Computed properties of Fe5Si2Ge (I4/mmm)

Fe5Si2Ge was derived from Fe5Si3 (Im-3m) by replacing 33.3% of the Si by Ge in an ordered pattern.

Method
VASP relaxed the cell in PBEsol, with PBE PAW potentials (Si, Fe, Ge_d), a 500 eV cutoff, Gaussian smearing of 0.1 eV. A copy was also relaxed with the machine-learned potential MACE-MPA-0.

Computing times, on virtual CPUs of a shared Intel Xeon server
Method | k-points | One run
PBEsol (VASP) | 9×9×9 | not given
mBEEF (VASP) | 9×9×9 | not given
MACE-MPA-0 | n/a | under 1 s on 1 CPU
PBEsol+DMFT (w2dynamics) | 12×12×12 | 27 min on 8 CPUs
One run is the wall time to compute the 8-atom cell from scratch, at fixed geometry with those k-points, plus any analysis of its bands, orbitals and charges, which differs between methods. DMFT's k-points and times are for primitive cells, which can have fewer atoms, and one run covers its bands and all the iterations of its loop.

The anisotropy is the energy with the spins across an axis, as a mean over such directions, less that with them along it. Here that axis is the crystal's main axis of symmetry. It is the spin-orbit part alone, with no dipolar or shape energy, for a perfectly ordered crystal at 0 K, from the magnetic force theorem on a finer k-mesh than the one listed (in the first method, 17×17×17). In tests on 17 metals, PBEsol gave the measured sign for 16, but came within a factor of two for only 10. The spins were started parallel, and another order may lie lower.

Structure
data_Fe5Si2Ge
_symmetry_space_group_name_H-M 'I4/mmm'
_symmetry_Int_Tables_number 139
_cell_length_a 5.549
_cell_length_b 5.549
_cell_length_c 5.526
_cell_angle_alpha 90
_cell_angle_beta 90
_cell_angle_gamma 90
loop_
_atom_site_label
_atom_site_fract_x
_atom_site_fract_y
_atom_site_fract_z
Ge1 0 0 0.5
Si1 0 0.5 0
Fe1 0 0 0
Fe2 0.25 0.25 0.25

Properties
Formation energy (eV/atom): PBEsol gives −0.379, MACE-MPA-0 gives −0.243
Spin moment per atom (μB): PBEsol gives 0.48
Volume per atom (Å³): PBEsol gives 10.63, MACE-MPA-0 gives 11.07
Magnetocrystalline anisotropy (positive for an easy axis), in meV/atom: PBEsol gives −0.001

It has no band gap in PBEsol, and the states at the Fermi level are mainly Fe d. Dynamical mean-field theory (PBEsol+DMFT in w2dynamics; U = 6.6 eV and J = 0.82 eV on Fe d) describes the paramagnet at 600 K. Such results depend on U and J. The paramagnet is a bad metal, in which d electrons of Fe scatter too strongly to form quasiparticles, so it has no mass enhancement. It has unscreened d moments of up to 2.2 μB.

Stability
At 0 K, MACE-MPA-0 finds no imaginary vibration in a supercell of 64 atoms. Its PBEsol energy of mixing from Fe5Si3 and Fe5Ge3 in the Im-3m structure is +14 meV/atom.